Relaxed structures: Nb4Cu3

In Nb4Cu3, one Nb atom in 16 (15-fold site) was replaced by Mo, Hf or Ta. All runs used one cell of 28 atoms, in which the atoms and the lattice relaxed.

Mo substituting for Nb (15-fold site) in Nb4Cu3 (Cmmm), 1 in 16, relaxed in r2SCAN:
{"group": "Fmm2", "cell": {"a": 9.87, "b": 10.031, "c": 17.08}, "sites": [["Cu", "8b", 0.25, 0.25, 0.0002], ["Cu", "8c", 0, 0.2496, 0.2495], ["Cu", "16e", 0.1246, 0.2495, 0.1252], ["Cu", "16e", 0.125, 0.2499, 0.8749], ["Mo", "4a", 0, 0, 0.1665], ["Nb", "4a", 0, 0, 0.3315], ["Nb", "4a", 0, 0, 0.667], ["Nb", "4a", 0, 0, 0.8328], ["Nb", "8c", 0, 0.1195, 0.4997], ["Nb", "8c", 0, 0.12, 0.0008], ["Nb", "8d", 0.2485, 0, 0.0842], ["Nb", "8d", 0.2491, 0, 0.9168], ["Nb", "16e", 0.2487, 0.1199, 0.2497]]}

Mo substituting for Nb (15-fold site) in Nb4Cu3 (Cmmm), 1 in 16, relaxed in PBEsol:
{"group": "Fmm2", "cell": {"a": 9.79, "b": 9.974, "c": 16.945}, "sites": [["Cu", "8b", 0.25, 0.25, 0.0002], ["Cu", "8c", 0, 0.2495, 0.2496], ["Cu", "16e", 0.1247, 0.2494, 0.1252], ["Cu", "16e", 0.125, 0.2499, 0.8749], ["Mo", "4a", 0, 0, 0.1664], ["Nb", "4a", 0, 0, 0.3317], ["Nb", "4a", 0, 0, 0.667], ["Nb", "4a", 0, 0, 0.8329], ["Nb", "8c", 0, 0.1198, 0.4998], ["Nb", "8c", 0, 0.1203, 0.0008], ["Nb", "8d", 0.2486, 0, 0.0842], ["Nb", "8d", 0.2492, 0, 0.9168], ["Nb", "16e", 0.2488, 0.1201, 0.2497]]}

Mo substituting for Nb (15-fold site) in Nb4Cu3 (Cmmm), 1 in 16, relaxed in HSE06:
{"group": "Fmm2", "cell": {"a": 9.895, "b": 10.042, "c": 17.078}, "sites": [["Cu", "8b", 0.25, 0.25, 0.0002], ["Cu", "8c", 0, 0.2492, 0.2495], ["Cu", "16e", 0.1246, 0.2493, 0.1252], ["Cu", "16e", 0.125, 0.2499, 0.3749], ["Mo", "4a", 0, 0, 0.1664], ["Nb", "4a", 0, 0, 0.3309], ["Nb", "4a", 0, 0, 0.6672], ["Nb", "4a", 0, 0, 0.8323], ["Nb", "8c", 0, 0.1175, 0.4998], ["Nb", "8c", 0, 0.1182, 0.0007], ["Nb", "8d", 0.2486, 0, 0.0843], ["Nb", "8d", 0.2488, 0, 0.9172], ["Nb", "16e", 0.2489, 0.1181, 0.2498]]}

Hf substituting for Nb (15-fold site) in Nb4Cu3 (Cmmm), 1 in 16, relaxed in r2SCAN:
{"group": "Fmm2", "cell": {"a": 9.92, "b": 10.057, "c": 17.189}, "sites": [["Cu", "8b", 0.25, 0.25, 0.4999], ["Cu", "8c", 0, 0.2499, 0.7505], ["Cu", "16e", 0.125, 0.2496, 0.8751], ["Cu", "16e", 0.1256, 0.2496, 0.1247], ["Hf", "4a", 0, 0, 0.1668], ["Nb", "4a", 0, 0, 0.3355], ["Nb", "4a", 0, 0, 0.6661], ["Nb", "4a", 0, 0, 0.8336], ["Nb", "8c", 0, 0.1197, 0.9989], ["Nb", "8c", 0, 0.1207, 0.5002], ["Nb", "8d", 0.2472, 0, 0.582], ["Nb", "8d", 0.2486, 0, 0.4169], ["Nb", "16e", 0.2479, 0.1202, 0.7505]]}

Hf substituting for Nb (15-fold site) in Nb4Cu3 (Cmmm), 1 in 16, relaxed in PBEsol:
{"group": "Fmm2", "cell": {"a": 9.842, "b": 10.0, "c": 17.04}, "sites": [["Cu", "8b", 0.25, 0.25, 0.4999], ["Cu", "8c", 0, 0.2496, 0.7504], ["Cu", "16e", 0.125, 0.2497, 0.8751], ["Cu", "16e", 0.1255, 0.25, 0.6248], ["Hf", "4a", 0, 0, 0.1668], ["Nb", "4a", 0, 0, 0.3356], ["Nb", "4a", 0, 0, 0.6661], ["Nb", "4a", 0, 0, 0.8336], ["Nb", "8c", 0, 0.12, 0.9989], ["Nb", "8c", 0, 0.1209, 0.5002], ["Nb", "8d", 0.2472, 0, 0.5821], ["Nb", "8d", 0.2486, 0, 0.4169], ["Nb", "16e", 0.2481, 0.1205, 0.7505]]}

Hf substituting for Nb (15-fold site) in Nb4Cu3 (Cmmm), 1 in 16, relaxed in HSE06:
{"group": "Fmm2", "cell": {"a": 9.955, "b": 10.067, "c": 17.208}, "sites": [["Cu", "8b", 0.25, 0.25, 0.4999], ["Cu", "8c", 0, 0.25, 0.2505], ["Cu", "16e", 0.1251, 0.2496, 0.8751], ["Cu", "16e", 0.1257, 0.2495, 0.1247], ["Hf", "4a", 0, 0, 0.1669], ["Nb", "4a", 0, 0, 0.3362], ["Nb", "4a", 0, 0, 0.6662], ["Nb", "4a", 0, 0, 0.8336], ["Nb", "8c", 0, 0.1179, 0.9985], ["Nb", "8c", 0, 0.1192, 0.5004], ["Nb", "8d", 0.2468, 0, 0.5814], ["Nb", "8d", 0.2482, 0, 0.417], ["Nb", "16e", 0.2473, 0.1186, 0.7506]]}

Ta substituting for Nb (15-fold site) in Nb4Cu3 (Cmmm), 1 in 16, relaxed in r2SCAN:
{"group": "Fmm2", "cell": {"a": 9.892, "b": 10.042, "c": 17.126}, "sites": [["Cu", "8b", 0.25, 0.25, 0.5], ["Cu", "8c", 0, 0.2493, 0.2499], ["Cu", "16e", 0.1249, 0.249, 0.125], ["Cu", "16e", 0.125, 0.2497, 0.875], ["Nb", "4a", 0, 0, 0.3336], ["Nb", "4a", 0, 0, 0.6669], ["Nb", "4a", 0, 0, 0.8332], ["Nb", "8c", 0, 0.1199, 0.0004], ["Nb", "8c", 0, 0.1201, 0.5001], ["Nb", "8d", 0.2494, 0, 0.5831], ["Nb", "8d", 0.25, 0, 0.4167], ["Nb", "16e", 0.2495, 0.1199, 0.2498], ["Ta", "4a", 0, 0, 0.1668]]}

Ta substituting for Nb (15-fold site) in Nb4Cu3 (Cmmm), 1 in 16, relaxed in PBEsol:
{"group": "Fmm2", "cell": {"a": 9.813, "b": 9.985, "c": 16.988}, "sites": [["Cu", "8b", 0.25, 0.25, 0.5], ["Cu", "8c", 0, 0.2495, 0.25], ["Cu", "16e", 0.1249, 0.2491, 0.125], ["Cu", "16e", 0.125, 0.2497, 0.875], ["Nb", "4a", 0, 0, 0.3337], ["Nb", "4a", 0, 0, 0.6668], ["Nb", "4a", 0, 0, 0.8333], ["Nb", "8c", 0, 0.1202, 0.0003], ["Nb", "8c", 0, 0.1204, 0.5], ["Nb", "8d", 0.2493, 0, 0.5831], ["Nb", "8d", 0.2499, 0, 0.4166], ["Nb", "16e", 0.2495, 0.1202, 0.2498], ["Ta", "4a", 0, 0, 0.1668]]}

Ta substituting for Nb (15-fold site) in Nb4Cu3 (Cmmm), 1 in 16, relaxed in HSE06:
{"group": "Fmm2", "cell": {"a": 9.919, "b": 10.057, "c": 17.136}, "sites": [["Cu", "8b", 0.25, 0.25, 0], ["Cu", "8c", 0, 0.2495, 0.2499], ["Cu", "16e", 0.1249, 0.2492, 0.125], ["Cu", "16e", 0.125, 0.2496, 0.875], ["Nb", "4a", 0, 0, 0.3336], ["Nb", "4a", 0, 0, 0.667], ["Nb", "4a", 0, 0, 0.8331], ["Nb", "8c", 0, 0.1181, 0.0004], ["Nb", "8c", 0, 0.1183, 0.5], ["Nb", "8d", 0.2493, 0, 0.5828], ["Nb", "8d", 0.25, 0, 0.4168], ["Nb", "16e", 0.2495, 0.1182, 0.2498], ["Ta", "4a", 0, 0, 0.1669]]}
